Relaxed structures: OsRuP4

In OsRuP4, one Ru atom in 8 was replaced by Mn or Co. All runs used one cell of 48 atoms, in which the atoms and the lattice relaxed.

OsRuP4 (P2/m), relaxed in HSE06:
{"group": "P2/m", "cell": {"a": 5.087, "b": 2.888, "c": 5.884, "beta": 90.09}, "sites": [["Os", "1h", 0.5, 0.5, 0.5], ["P", "2m", 0.162, 0, 0.6274], ["P", "2n", 0.3368, 0.5, 0.1263], ["Ru", "1a", 0, 0, 0]]}

OsRuP4 (P2/m), relaxed in r2SCAN+rVV10:
{"group": "P2/m", "cell": {"a": 5.101, "b": 2.912, "c": 5.896, "beta": 90.06}, "sites": [["Os", "1h", 0.5, 0.5, 0.5], ["P", "2m", 0.1625, 0, 0.6274], ["P", "2n", 0.3368, 0.5, 0.1265], ["Ru", "1a", 0, 0, 0]]}

Mn substituting for Ru in OsRuP4 (P2/m), 1 in 8, spin-polarized, relaxed in HSE06:
{"group": "C2/m", "cell": {"a": 15.535, "b": 11.515, "c": 10.168, "beta": 130.76}, "sites": [["Mn", "2a", 0, 0, 0], ["Os", "8j", 0.2498, 0.3753, 0.9994], ["Os", "8j", 0.2499, 0.3752, 0.5003], ["P", "4i", 0.1858, 0.5, 0.7667], ["P", "4i", 0.1861, 0.5, 0.2668], ["P", "4i", 0.1863, 0, 0.7672], ["P", "4i", 0.187, 0, 0.2677], ["P", "8j", 0.0627, 0.1202, 0.8961], ["P", "8j", 0.0628, 0.3746, 0.3941], ["P", "8j", 0.0629, 0.1241, 0.3937], ["P", "8j", 0.0632, 0.3738, 0.895], ["P", "8j", 0.1861, 0.2498, 0.7673], ["P", "8j", 0.1862, 0.2498, 0.2669], ["Ru", "2b", 0, 0.5, 0], ["Ru", "2c", 0, 0, 0.5], ["Ru", "2d", 0, 0.5, 0.5], ["Ru", "4g", 0, 0.2487, 0], ["Ru", "4h", 0, 0.2494, 0.5]]}

Mn substituting for Ru in OsRuP4 (P2/m), 1 in 8, spin-polarized, relaxed in PBEsol:
{"group": "C2/m", "cell": {"a": 15.542, "b": 11.508, "c": 10.188, "beta": 130.88}, "sites": [["Mn", "2a", 0, 0, 0], ["Os", "8j", 0.2498, 0.3753, 0.9994], ["Os", "8j", 0.2499, 0.1248, 0.4994], ["P", "4i", 0.1839, 0, 0.2644], ["P", "4i", 0.1853, 0, 0.7662], ["P", "4i", 0.1854, 0.5, 0.266], ["P", "4i", 0.1856, 0.5, 0.7658], ["P", "8j", 0.0633, 0.1241, 0.394], ["P", "8j", 0.0634, 0.1194, 0.8978], ["P", "8j", 0.0636, 0.3746, 0.395], ["P", "8j", 0.0639, 0.3737, 0.8956], ["P", "8j", 0.1851, 0.2497, 0.7664], ["P", "8j", 0.1858, 0.2499, 0.2664], ["Ru", "2b", 0, 0.5, 0], ["Ru", "2c", 0, 0, 0.5], ["Ru", "2d", 0, 0.5, 0.5], ["Ru", "4g", 0, 0.248, 0], ["Ru", "4h", 0, 0.2494, 0.5]]}

Mn substituting for Ru in OsRuP4 (P2/m), 1 in 8, spin-polarized, relaxed in r2SCAN:
{"group": "C2/m", "cell": {"a": 15.597, "b": 11.645, "c": 10.208, "beta": 130.79}, "sites": [["Mn", "2a", 0, 0, 0], ["Os", "8j", 0.2497, 0.3753, 0.9994], ["Os", "8j", 0.25, 0.3752, 0.5004], ["P", "4i", 0.186, 0.5, 0.7672], ["P", "4i", 0.1862, 0.5, 0.2672], ["P", "4i", 0.1864, 0, 0.7677], ["P", "4i", 0.1866, 0, 0.2676], ["P", "8j", 0.0627, 0.1201, 0.8966], ["P", "8j", 0.0629, 0.3746, 0.3944], ["P", "8j", 0.0629, 0.1241, 0.3938], ["P", "8j", 0.0633, 0.3738, 0.8951], ["P", "8j", 0.1861, 0.2497, 0.7678], ["P", "8j", 0.1864, 0.2498, 0.2675], ["Ru", "2b", 0, 0.5, 0], ["Ru", "2c", 0, 0, 0.5], ["Ru", "2d", 0, 0.5, 0.5], ["Ru", "4g", 0, 0.2486, 0], ["Ru", "4h", 0, 0.2494, 0.5]]}

Mn substituting for Ru in OsRuP4 (P2/m), 1 in 8, spin-polarized, relaxed in r2SCAN+rVV10:
{"group": "C2/m", "cell": {"a": 15.574, "b": 11.607, "c": 10.197, "beta": 130.81}, "sites": [["Mn", "2a", 0, 0, 0], ["Os", "8j", 0.2497, 0.3753, 0.9994], ["Os", "8j", 0.25, 0.1248, 0.4996], ["P", "4i", 0.1859, 0.5, 0.767], ["P", "4i", 0.1861, 0.5, 0.2671], ["P", "4i", 0.1863, 0, 0.7675], ["P", "4i", 0.1863, 0, 0.2672], ["P", "8j", 0.0628, 0.12, 0.8966], ["P", "8j", 0.063, 0.1241, 0.3937], ["P", "8j", 0.063, 0.3746, 0.3944], ["P", "8j", 0.0633, 0.3738, 0.8951], ["P", "8j", 0.186, 0.2497, 0.7676], ["P", "8j", 0.1863, 0.2498, 0.2673], ["Ru", "2b", 0, 0.5, 0], ["Ru", "2c", 0, 0, 0.5], ["Ru", "2d", 0, 0.5, 0.5], ["Ru", "4g", 0, 0.2485, 0], ["Ru", "4h", 0, 0.2494, 0.5]]}

Co substituting for Ru in OsRuP4 (P2/m), 1 in 8, spin-polarized, relaxed in HSE06:
{"group": "C2/m", "cell": {"a": 15.511, "b": 11.552, "c": 10.149, "beta": 130.79}, "sites": [["Co", "2a", 0, 0, 0], ["Os", "8j", 0.249, 0.1247, 0.4975], ["Os", "8j", 0.25, 0.1244, 0.0018], ["P", "4i", 0.1845, 0, 0.2652], ["P", "4i", 0.1862, 0.5, 0.2676], ["P", "4i", 0.1864, 0, 0.7678], ["P", "4i", 0.187, 0.5, 0.7672], ["P", "8j", 0.0624, 0.1205, 0.8979], ["P", "8j", 0.0626, 0.1232, 0.3929], ["P", "8j", 0.063, 0.3747, 0.3949], ["P", "8j", 0.0632, 0.3744, 0.8946], ["P", "8j", 0.1858, 0.2514, 0.2663], ["P", "8j", 0.1862, 0.249, 0.7674], ["Ru", "2b", 0, 0.5, 0], ["Ru", "2c", 0, 0, 0.5], ["Ru", "2d", 0, 0.5, 0.5], ["Ru", "4g", 0, 0.2532, 0], ["Ru", "4h", 0, 0.2489, 0.5]]}

Co substituting for Ru in OsRuP4 (P2/m), 1 in 8, spin-polarized, relaxed in PBEsol:
{"group": "C2/m", "cell": {"a": 15.517, "b": 11.543, "c": 10.17, "beta": 130.92}, "sites": [["Co", "2a", 0, 0, 0], ["Os", "8j", 0.2489, 0.1246, 0.4972], ["Os", "8j", 0.2498, 0.1244, 0.0018], ["P", "4i", 0.1815, 0, 0.2619], ["P", "4i", 0.1855, 0.5, 0.2669], ["P", "4i", 0.1856, 0, 0.7669], ["P", "4i", 0.1868, 0.5, 0.7662], ["P", "8j", 0.063, 0.1233, 0.3931], ["P", "8j", 0.063, 0.1204, 0.8993], ["P", "8j", 0.0639, 0.3747, 0.3959], ["P", "8j", 0.0639, 0.3745, 0.8951], ["P", "8j", 0.1853, 0.2514, 0.2658], ["P", "8j", 0.1853, 0.2489, 0.7665], ["Ru", "2b", 0, 0.5, 0], ["Ru", "2c", 0, 0, 0.5], ["Ru", "2d", 0, 0.5, 0.5], ["Ru", "4g", 0, 0.2525, 0], ["Ru", "4h", 0, 0.2489, 0.5]]}

Co substituting for Ru in OsRuP4 (P2/m), 1 in 8, spin-polarized, relaxed in r2SCAN:
{"group": "C2/m", "cell": {"a": 15.57, "b": 11.685, "c": 10.187, "beta": 130.82}, "sites": [["Co", "2a", 0, 0, 0], ["Os", "8j", 0.2489, 0.1247, 0.4973], ["Os", "8j", 0.2499, 0.1244, 0.0018], ["P", "4i", 0.1838, 0, 0.2648], ["P", "4i", 0.1863, 0.5, 0.2682], ["P", "4i", 0.1864, 0, 0.7683], ["P", "4i", 0.1873, 0.5, 0.7677], ["P", "8j", 0.0624, 0.1209, 0.8985], ["P", "8j", 0.0626, 0.1233, 0.3928], ["P", "8j", 0.0632, 0.3747, 0.3953], ["P", "8j", 0.0633, 0.3746, 0.8946], ["P", "8j", 0.186, 0.2514, 0.2669], ["P", "8j", 0.1862, 0.249, 0.7679], ["Ru", "2b", 0, 0.5, 0], ["Ru", "2c", 0, 0, 0.5], ["Ru", "2d", 0, 0.5, 0.5], ["Ru", "4g", 0, 0.2532, 0], ["Ru", "4h", 0, 0.2488, 0.5]]}

Co substituting for Ru in OsRuP4 (P2/m), 1 in 8, spin-polarized, relaxed in r2SCAN+rVV10:
{"group": "C2/m", "cell": {"a": 15.547, "b": 11.646, "c": 10.176, "beta": 130.84}, "sites": [["Co", "2a", 0, 0, 0], ["Os", "8j", 0.2489, 0.1247, 0.4973], ["Os", "8j", 0.2499, 0.1244, 0.0018], ["P", "4i", 0.1835, 0, 0.2644], ["P", "4i", 0.1862, 0.5, 0.2679], ["P", "4i", 0.1864, 0, 0.7681], ["P", "4i", 0.1872, 0.5, 0.7675], ["P", "8j", 0.0624, 0.1208, 0.8985], ["P", "8j", 0.0626, 0.1233, 0.3928], ["P", "8j", 0.0633, 0.3747, 0.3953], ["P", "8j", 0.0633, 0.3745, 0.8946], ["P", "8j", 0.1859, 0.2514, 0.2668], ["P", "8j", 0.1861, 0.249, 0.7677], ["Ru", "2b", 0, 0.5, 0], ["Ru", "2c", 0, 0, 0.5], ["Ru", "2d", 0, 0.5, 0.5], ["Ru", "4g", 0, 0.2531, 0], ["Ru", "4h", 0, 0.2489, 0.5]]}
